Relaxed structures: Ba2CaUO6

One point defect at a time was put into Ba2CaUO6: O vacancy (site 1 of 3); U vacancy; Ba-on-U antisite. The perfect cell has 40 atoms. In each cell the atoms and the lattice relaxed.

Ba2CaUO6 (P21/c), relaxed in PBEsol:
{"group": "P2_1/c", "cell": {"a": 6.119, "b": 6.094, "c": 10.542, "beta": 125.32}, "sites": [["Ba", "4e", 0.2561, 0.023, 0.7495], ["Ca", "2a", 0, 0, 0], ["O", "4e", 0.1889, 0.0162, 0.2647], ["O", "4e", 0.2765, 0.7098, 0.0386], ["O", "4e", 0.3343, 0.2361, 0.043], ["U", "2d", 0.5, 0, 0.5]]}

A neutral U vacancy in Ba2CaUO6 (P21/c), 40-atom cell, spin-polarized, relaxed in PBEsol:
{"group": "P-1", "cell": {"a": 8.535, "b": 8.577, "c": 10.14, "alpha": 111.85, "beta": 111.71, "gamma": 92.02}, "sites": [["Ba", "2i", 0.0982, 0.5963, 0.8], ["Ba", "2i", 0.1214, 0.1261, 0.7545], ["Ba", "2i", 0.3786, 0.8733, 0.2553], ["Ba", "2i", 0.3831, 0.3808, 0.253], ["Ca", "1a", 0, 0, 0], ["Ca", "1e", 0.5, 0.5, 0], ["Ca", "2i", 0.2534, 0.758, 0.5102], ["O", "2i", 0.0354, 0.2987, 0.5591], ["O", "2i", 0.0379, 0.7588, 0.0609], ["O", "2i", 0.0869, 0.1739, 0.2598], ["O", "2i", 0.1735, 0.6133, 0.2259], ["O", "2i", 0.2006, 0.0032, 0.4705], ["O", "2i", 0.2264, 0.4394, 0.0014], ["O", "2i", 0.2818, 0.0527, 0.0391], ["O", "2i", 0.2935, 0.4969, 0.5098], ["O", "2i", 0.3607, 0.9312, 0.7663], ["O", "2i", 0.394, 0.343, 0.7377], ["O", "2i", 0.4339, 0.7457, 0.9698], ["O", "2i", 0.4629, 0.2043, 0.462], ["U", "1d", 0.5, 0, 0], ["U", "2i", 0.2419, 0.2545, 0.4983]]}

A neutral Ba-on-U antisite in Ba2CaUO6 (P21/c), 40-atom cell, spin-polarized, relaxed in PBEsol:
{"group": "P-1", "cell": {"a": 8.678, "b": 8.692, "c": 10.598, "alpha": 114.03, "beta": 113.82, "gamma": 90.15}, "sites": [["Ba", "1d", 0.5, 0, 0], ["Ba", "2i", 0.1086, 0.1194, 0.7513], ["Ba", "2i", 0.1117, 0.6064, 0.7451], ["Ba", "2i", 0.3856, 0.8941, 0.2499], ["Ba", "2i", 0.3948, 0.3865, 0.2525], ["Ca", "1a", 0, 0, 0], ["Ca", "1e", 0.5, 0.5, 0], ["Ca", "2i", 0.2486, 0.747, 0.4942], ["O", "2i", 0.0372, 0.2472, 0.5455], ["O", "2i", 0.051, 0.7547, 0.0419], ["O", "2i", 0.0852, 0.1604, 0.2664], ["O", "2i", 0.1459, 0.5695, 0.2335], ["O", "2i", 0.2152, 0.453, 0.9621], ["O", "2i", 0.2411, 0.5018, 0.5348], ["O", "2i", 0.2545, 0.9942, 0.458], ["O", "2i", 0.273, 0.0598, 0.0542], ["O", "2i", 0.3407, 0.9365, 0.7421], ["O", "2i", 0.4105, 0.3354, 0.7329], ["O", "2i", 0.4375, 0.7153, 0.9392], ["O", "2i", 0.4641, 0.2568, 0.4594], ["U", "1c", 0, 0.5, 0], ["U", "2i", 0.2491, 0.2489, 0.4997]]}
